Relaxed structures: Na4BaAs2

Films of Na4BaAs2 were cut with (11-20) or (10-11) faces. Each has the bulk's composition, and bare surfaces. Indices refer to the conventional cell of the ordered crystal (R-3m). The in-plane lattice was held at the bulk's, and all atoms relaxed.

The (11-20) surface of Na4BaAs2 (R-3m), 12.5 Å film, relaxed in HSE06:
35
Lattice="9.2056 0.0363 0 -2.7494 8.2143 0 0 0 22.9716" pbc="T T F"
Na 7.691 0.597 6.025
Na -1.234 7.654 6.025
Na 4.229 3.001 6.249
Na 2.227 5.25 6.249
As 1.306 2.221 6.533
As 5.15 6.03 6.533
Ba -1.375 4.107 7.04
Na 3.383 1.019 8.566
Na 3.073 7.231 8.566
As 6.247 2.003 8.897
As 0.209 6.247 8.897
Na 1.467 3.575 9.035
Na 4.989 4.676 9.035
Ba 0 0 9.19
Na 6.407 0.534 11.486
As 1.459 2.081 11.486
Na 4.303 2.816 11.486
Ba -1.375 4.107 11.486
Na 2.153 5.435 11.486
As 4.997 6.169 11.486
Na 0.05 7.716 11.486
Ba 0 0 13.782
Na 1.467 3.575 13.937
Na 4.989 4.676 13.937
As 6.247 2.003 14.074
As 0.209 6.247 14.074
Na 3.383 1.019 14.405
Na 3.073 7.231 14.405
Ba -1.375 4.107 15.931
As 1.306 2.221 16.439
As 5.15 6.03 16.439
Na 4.229 3.001 16.722
Na 2.227 5.25 16.722
Na 7.691 0.597 16.947
Na -1.234 7.654 16.947

The (11-20) surface of Na4BaAs2 (R-3m), 12.5 Å film, relaxed in PBEsol:
35
Lattice="9.0704 0.0006 0 -2.7408 8.1886 0 0 0 22.9716" pbc="T T F"
Na 7.563 0.582 6.043
Na -1.233 7.607 6.043
Na 4.158 2.963 6.236
Na 2.172 5.227 6.236
As 1.259 2.2 6.563
As 5.07 5.989 6.563
Ba -1.37 4.094 7.058
Na 3.339 1.01 8.577
Na 2.99 7.179 8.577
As 6.183 1.977 8.917
As 0.146 6.212 8.917
Na 1.43 3.559 9.049
Na 4.899 4.63 9.049
Ba 0 0 9.186
Na 6.343 0.514 11.486
As 1.382 2.053 11.486
Na 4.218 2.764 11.486
Ba -1.37 4.094 11.486
Na 2.112 5.425 11.486
As 4.947 6.136 11.486
Na -0.014 7.675 11.486
Ba 0 0 13.786
Na 1.43 3.559 13.922
Na 4.899 4.63 13.922
As 6.183 1.977 14.054
As 0.146 6.212 14.054
Na 3.339 1.01 14.395
Na 2.99 7.179 14.395
Ba -1.37 4.094 15.914
As 1.259 2.2 16.408
As 5.07 5.989 16.408
Na 4.158 2.963 16.736
Na 2.172 5.227 16.736
Na 7.563 0.582 16.928
Na -1.233 7.607 16.928

The (11-20) surface of Na4BaAs2 (R-3m), 12.5 Å film, relaxed in r2SCAN:
35
Lattice="9.1984 0.0373 0 -2.7464 8.2053 0 0 0 22.9716" pbc="T T F"
Na 7.682 0.604 6.027
Na -1.23 7.639 6.027
Na 4.228 2.994 6.253
Na 2.224 5.248 6.253
As 1.312 2.212 6.551
As 5.14 6.031 6.551
Ba -1.373 4.103 7.04
Na 3.379 1.017 8.577
Na 3.073 7.226 8.577
As 6.236 2.003 8.908
As 0.216 6.239 8.908
Na 1.465 3.575 9.039
Na 4.987 4.667 9.039
Ba 0 0 9.188
Na 6.405 0.535 11.486
As 1.472 2.083 11.486
Na 4.309 2.817 11.486
Ba -1.373 4.103 11.486
Na 2.143 5.426 11.486
As 4.98 6.159 11.486
Na 0.047 7.708 11.486
Ba 0 0 13.784
Na 1.465 3.575 13.932
Na 4.987 4.667 13.932
As 6.236 2.003 14.063
As 0.216 6.239 14.063
Na 3.379 1.017 14.394
Na 3.073 7.226 14.394
Ba -1.373 4.103 15.932
As 1.312 2.212 16.421
As 5.14 6.031 16.421
Na 4.228 2.994 16.719
Na 2.224 5.248 16.719
Na 7.682 0.604 16.944
Na -1.23 7.639 16.944

The (10-11) surface of Na4BaAs2 (R-3m), 12.8 Å film, relaxed in HSE06:
21
Lattice="9.2056 0.031 0 -1.3747 4.8085 0 0 0 25.077" pbc="T T F"
Na 7.336 4.698 6.738
Na 2.006 3.174 7.04
Na 4.676 1.337 7.559
As 1.798 0.514 8.418
As 5.127 4.066 8.427
Ba 8.052 2.302 9.253
Na 2.45 3.301 9.822
Na 4.703 1.345 10.717
Na 5.632 4.211 11.387
As 7.635 2.183 12.406
Ba 1.392 0.398 12.539
As 2.981 3.453 12.671
Na 4.984 1.425 13.69
Na 5.912 4.291 14.36
Na 8.166 2.334 15.255
Ba 2.564 3.334 15.824
As 0.987 0.282 16.659
As 5.489 1.569 16.65
Na 5.939 4.299 17.518
Na -0.596 2.43 18.037
Na 3.28 0.938 18.339

The (10-11) surface of Na4BaAs2 (R-3m), 12.8 Å film, relaxed in PBEsol:
21
Lattice="9.0704 0.0005 0 -1.3704 4.7935 0 0 0 25.077" pbc="T T F"
Na 7.201 4.651 6.755
Na 1.933 3.145 7.072
Na 4.602 1.316 7.541
As 1.75 0.5 8.501
As 5.019 4.028 8.476
Ba 7.91 2.261 9.267
Na 2.354 3.265 9.862
Na 4.598 1.314 10.651
Na 5.54 4.177 11.416
As 7.541 2.156 12.388
Ba 1.371 0.392 12.539
As 2.9 3.422 12.689
Na 4.901 1.401 13.661
Na 5.844 4.263 14.426
Na 8.088 2.312 15.215
Ba 2.532 3.316 15.81
As 0.991 0.283 16.576
As 5.422 1.55 16.601
Na 5.839 4.262 17.536
Na -0.562 2.432 18.005
Na 3.24 0.926 18.322

The (10-11) surface of Na4BaAs2 (R-3m), 12.8 Å film, relaxed in r2SCAN:
21
Lattice="9.1984 0.0318 0 -1.3732 4.8032 0 0 0 25.077" pbc="T T F"
Na 7.334 4.694 6.764
Na 2.008 3.172 7.051
Na 4.679 1.338 7.558
As 1.807 0.517 8.446
As 5.115 4.06 8.443
Ba 8.045 2.3 9.267
Na 2.446 3.297 9.822
Na 4.688 1.34 10.701
Na 5.623 4.206 11.398
As 7.62 2.178 12.415
Ba 1.391 0.398 12.539
As 2.988 3.452 12.662
Na 4.985 1.425 13.679
Na 5.92 4.29 14.376
Na 8.162 2.334 15.255
Ba 2.563 3.33 15.81
As 0.976 0.279 16.631
As 5.493 1.571 16.634
Na 5.928 4.293 17.519
Na -0.598 2.427 18.026
Na 3.274 0.936 18.313
